Computed properties of PdGa2 (Fm-3m)

PdGa2 was built from PdAl2 (Fm-3m) by replacing Al by Ga.

The geometry is from r2SCAN (VASP, 450 eV cutoff) under symmetry constraints. Values from the machine-learned potential PET-OMAD-S follow a separate relaxation.

Computing times, on virtual CPUs of a shared Intel Xeon server
Method | k-points | One run
r2SCAN (VASP) | 11×11×11 | 79 s on 1 CPU
MVS (VASP) | 11×11×11 | 84 s on 1 CPU
LAK (VASP) | 11×11×11 | 2.6 min on 1 CPU
HSE06 (VASP) | 10×10×10 | 14 min on 8 CPUs
PET-OMAD-S | n/a | under 1 s on 1 CPU
One run is the wall time to compute the 3-atom cell from scratch, at fixed geometry with those k-points, plus any analysis of its bands, orbitals and charges, which differs between methods. HSE06 (VASP) takes its exact exchange from every second k-point along each axis.

The thermal expansion is from quasi-harmonic theory to first order, for the perfect crystal. Against 74 measured crystals, r2SCAN's mean coefficient was typically 10% off, and one time in ten 30% or more. PBEsol's was no worse, at 9% and 21%. The phonons were computed in supercells, with k-meshes of their own and a smearing of 0.3 eV. The learned potential's expansion is only a rough guide: typically 10% off PBEsol's, and at times a third or more. A metal's electrons add a small part, which the learned potential leaves out. The heat capacity is that of harmonic phonons and any free electrons at the static lattice, with the work of expansion. Against 65 measured crystals, the heat capacity in r2SCAN or PBEsol was typically 1.5% off, and one time in ten 5% or more.

The crystal is cubic (Fm-3m). Its primitive cell in JSON:
{"lattice_angstrom": [[0.0, 2.9604, 2.9604], [2.9604, 0.0, 2.9604], [2.9604, 2.9604, 0.0]], "species": ["Ga", "Ga", "Pd"], "fractional": [[0.25, 0.25, 0.25], [0.75, 0.75, 0.75], [0.0, 0.0, 0.0]]}

Property | r2SCAN | PET-OMAD-S
Formation energy (eV/atom) | −0.441 | −0.455
Volume per atom (Å³) | 17.30 | 17.12
Mean linear thermal expansion coefficient at 300 K (10⁻⁶/K) | 12.6 | 13.9
Heat capacity at constant pressure at 300 K (J/(K·mol of atoms)) | 24.7 | 24.5

It has no band gap in r2SCAN, and the states at the Fermi level are mainly Ga p and Pd d. It has none in HSE06 either.

At 0 K, r2SCAN finds no imaginary vibration at the zone centre.